Relaxed structures: NaC

In NaC, one Na atom in 16 was replaced by Li, Mg or Ba. All runs used one cell of 32 atoms, in which the atoms and the lattice relaxed.

NaC (Immm), relaxed in r2SCAN (our DFT code):
{"group": "Immm", "cell": {"a": 4.122, "b": 5.401, "c": 6.32}, "sites": [["C", "4g", 0, 0.384, 0], ["Na", "4i", 0, 0, 0.2456]]}

NaC (Immm), relaxed in SG4 (VASP):
{"group": "Immm", "cell": {"a": 4.124, "b": 5.407, "c": 6.328}, "sites": [["C", "4g", 0, 0.3835, 0], ["Na", "4i", 0, 0, 0.2448]]}

NaC (Immm), relaxed in r2SCAN+D3(BJ)-ATM (our DFT code):
{"group": "Immm", "cell": {"a": 4.091, "b": 5.378, "c": 6.283}, "sites": [["C", "4g", 0, 0.3835, 0], ["Na", "4i", 0, 0, 0.2453]]}

Li substituting for Na in NaC (Immm), 1 in 16, relaxed in r2SCAN (our DFT code):
{"group": "Fmm2", "cell": {"a": 10.716, "b": 16.42, "c": 12.555}, "sites": [["C", "8d", 0.1831, 0, 0.987], ["C", "8d", 0.2009, 0, 0.5012], ["C", "16e", 0.0585, 0.1219, 0.7529], ["C", "16e", 0.0585, 0.1247, 0.2499], ["C", "16e", 0.1916, 0.2492, 0.5013], ["Li", "4a", 0, 0, 0.881], ["Na", "4a", 0, 0, 0.1194], ["Na", "4a", 0, 0, 0.3783], ["Na", "4a", 0, 0, 0.6254], ["Na", "8c", 0, 0.2484, 0.6249], ["Na", "8c", 0, 0.249, 0.8783], ["Na", "16e", 0.2482, 0.1249, 0.8722], ["Na", "16e", 0.2497, 0.124, 0.627]]}

Li substituting for Na in NaC (Immm), 1 in 16, relaxed in PBEsol (our DFT code):
{"group": "Fmm2", "cell": {"a": 10.701, "b": 16.379, "c": 12.521}, "sites": [["C", "8d", 0.1822, 0, 0.9862], ["C", "8d", 0.2012, 0, 0.5011], ["C", "16e", 0.0589, 0.1217, 0.7531], ["C", "16e", 0.0589, 0.1247, 0.2498], ["C", "16e", 0.1912, 0.2492, 0.5014], ["Li", "4a", 0, 0, 0.8814], ["Na", "4a", 0, 0, 0.1188], ["Na", "4a", 0, 0, 0.3787], ["Na", "4a", 0, 0, 0.6251], ["Na", "8c", 0, 0.2483, 0.6247], ["Na", "8c", 0, 0.2489, 0.8788], ["Na", "16e", 0.2483, 0.1249, 0.8718], ["Na", "16e", 0.2496, 0.124, 0.6274]]}

Li substituting for Na in NaC (Immm), 1 in 16, relaxed in SG4 (VASP):
{"group": "Fmm2", "cell": {"a": 10.725, "b": 16.417, "c": 12.563}, "sites": [["C", "8d", 0.1823, 0, 0.9861], ["C", "8d", 0.2014, 0, 0.5011], ["C", "16e", 0.0587, 0.1216, 0.7532], ["C", "16e", 0.0587, 0.1247, 0.2498], ["C", "16e", 0.1913, 0.2491, 0.5015], ["Li", "4a", 0, 0, 0.8812], ["Na", "4a", 0, 0, 0.1186], ["Na", "4a", 0, 0, 0.3785], ["Na", "4a", 0, 0, 0.6251], ["Na", "8c", 0, 0.2483, 0.6247], ["Na", "8c", 0, 0.2488, 0.8789], ["Na", "16e", 0.2481, 0.1249, 0.8718], ["Na", "16e", 0.2497, 0.124, 0.6274]]}

Li substituting for Na in NaC (Immm), 1 in 16, relaxed in r2SCAN+D3(BJ)-ATM (our DFT code):
{"group": "Fmm2", "cell": {"a": 10.673, "b": 16.286, "c": 12.48}, "sites": [["C", "8d", 0.183, 0, 0.987], ["C", "8d", 0.2006, 0, 0.501], ["C", "16e", 0.0587, 0.1217, 0.753], ["C", "16e", 0.0587, 0.1247, 0.2499], ["C", "16e", 0.1914, 0.2492, 0.5014], ["Li", "4a", 0, 0, 0.8804], ["Na", "4a", 0, 0, 0.119], ["Na", "4a", 0, 0, 0.3784], ["Na", "4a", 0, 0, 0.6246], ["Na", "8c", 0, 0.2482, 0.6249], ["Na", "8c", 0, 0.2488, 0.8786], ["Na", "16e", 0.2484, 0.1251, 0.8721], ["Na", "16e", 0.2497, 0.1239, 0.6272]]}

Mg substituting for Na in NaC (Immm), 1 in 16, spin-polarized, relaxed in r2SCAN (our DFT code):
{"group": "Fmm2", "cell": {"a": 10.635, "b": 16.272, "c": 12.614}, "sites": [["C", "8d", 0.1736, 0, 0.9751], ["C", "8d", 0.2118, 0, 0.5001], ["C", "16e", 0.059, 0.1256, 0.2502], ["C", "16e", 0.0593, 0.1156, 0.7571], ["C", "16e", 0.191, 0.2489, 0.5042], ["Mg", "4a", 0, 0, 0.8698], ["Na", "4a", 0, 0, 0.1232], ["Na", "4a", 0, 0, 0.3744], ["Na", "4a", 0, 0, 0.6144], ["Na", "8c", 0, 0.2471, 0.6273], ["Na", "8c", 0, 0.2478, 0.8812], ["Na", "16e", 0.2473, 0.1287, 0.3729], ["Na", "16e", 0.2494, 0.1239, 0.1284]]}

Mg substituting for Na in NaC (Immm), 1 in 16, spin-polarized, relaxed in PBEsol (our DFT code):
{"group": "Fmm2", "cell": {"a": 10.628, "b": 16.221, "c": 12.586}, "sites": [["C", "8d", 0.1735, 0, 0.9748], ["C", "8d", 0.2111, 0, 0.5], ["C", "16e", 0.0594, 0.1256, 0.25], ["C", "16e", 0.0596, 0.1155, 0.7573], ["C", "16e", 0.1906, 0.2488, 0.5044], ["Mg", "4a", 0, 0, 0.87], ["Na", "4a", 0, 0, 0.1227], ["Na", "4a", 0, 0, 0.3745], ["Na", "4a", 0, 0, 0.6139], ["Na", "8c", 0, 0.2471, 0.627], ["Na", "8c", 0, 0.2478, 0.8819], ["Na", "16e", 0.2471, 0.1288, 0.3724], ["Na", "16e", 0.2496, 0.1238, 0.1289]]}

Mg substituting for Na in NaC (Immm), 1 in 16, spin-polarized, relaxed in r2SCAN+D3(BJ)-ATM (our DFT code):
{"group": "Fmm2", "cell": {"a": 10.593, "b": 16.143, "c": 12.541}, "sites": [["C", "8d", 0.1739, 0, 0.9755], ["C", "8d", 0.2109, 0, 0.5], ["C", "16e", 0.0592, 0.1257, 0.2502], ["C", "16e", 0.0595, 0.1157, 0.7569], ["C", "16e", 0.1908, 0.2489, 0.5042], ["Mg", "4a", 0, 0, 0.8699], ["Na", "4a", 0, 0, 0.1232], ["Na", "4a", 0, 0, 0.375], ["Na", "4a", 0, 0, 0.614], ["Na", "8c", 0, 0.247, 0.6272], ["Na", "8c", 0, 0.2478, 0.8813], ["Na", "16e", 0.2472, 0.1288, 0.3727], ["Na", "16e", 0.2494, 0.1238, 0.1285]]}

Ba substituting for Na in NaC (Immm), 1 in 16, spin-polarized, relaxed in r2SCAN (our DFT code):
{"group": "Fmm2", "cell": {"a": 10.805, "b": 16.749, "c": 12.935}, "sites": [["Ba", "4a", 0, 0, 0.8861], ["C", "8d", 0.1933, 0, 0.4878], ["C", "8d", 0.1985, 0, 0.0239], ["C", "16e", 0.0581, 0.129, 0.2501], ["C", "16e", 0.0585, 0.1292, 0.7457], ["C", "16e", 0.1919, 0.2481, 0.9975], ["Na", "4a", 0, 0, 0.1448], ["Na", "4a", 0, 0, 0.3727], ["Na", "4a", 0, 0, 0.6138], ["Na", "8c", 0, 0.2486, 0.1207], ["Na", "8c", 0, 0.25, 0.874], ["Na", "16e", 0.2399, 0.1308, 0.37], ["Na", "16e", 0.2482, 0.128, 0.1291]]}

Ba substituting for Na in NaC (Immm), 1 in 16, spin-polarized, relaxed in PBEsol (our DFT code):
{"group": "Fmm2", "cell": {"a": 10.815, "b": 16.65, "c": 12.872}, "sites": [["Ba", "4a", 0, 0, 0.8847], ["C", "8d", 0.191, 0, 0.4904], ["C", "8d", 0.1972, 0, 0.0198], ["C", "16e", 0.0584, 0.1284, 0.2502], ["C", "16e", 0.0587, 0.1285, 0.7462], ["C", "16e", 0.1916, 0.2484, 0.998], ["Na", "4a", 0, 0, 0.1421], ["Na", "4a", 0, 0, 0.3741], ["Na", "4a", 0, 0, 0.6114], ["Na", "8c", 0, 0.2485, 0.1197], ["Na", "8c", 0, 0.2499, 0.8759], ["Na", "16e", 0.2398, 0.1306, 0.3712], ["Na", "16e", 0.2481, 0.1277, 0.1286]]}

Ba substituting for Na in NaC (Immm), 1 in 16, spin-polarized, relaxed in r2SCAN+D3(BJ)-ATM (our DFT code):
{"group": "Fmm2", "cell": {"a": 10.766, "b": 16.606, "c": 12.863}, "sites": [["Ba", "4a", 0, 0, 0.8867], ["C", "8d", 0.1926, 0, 0.4882], ["C", "8d", 0.1987, 0, 0.0242], ["C", "16e", 0.0583, 0.1289, 0.25], ["C", "16e", 0.0587, 0.1293, 0.7455], ["C", "16e", 0.1918, 0.248, 0.9974], ["Na", "4a", 0, 0, 0.1447], ["Na", "4a", 0, 0, 0.3727], ["Na", "4a", 0, 0, 0.6139], ["Na", "8c", 0, 0.2484, 0.1204], ["Na", "8c", 0, 0.2498, 0.3742], ["Na", "16e", 0.2402, 0.1306, 0.3699], ["Na", "16e", 0.2484, 0.1281, 0.1291]]}
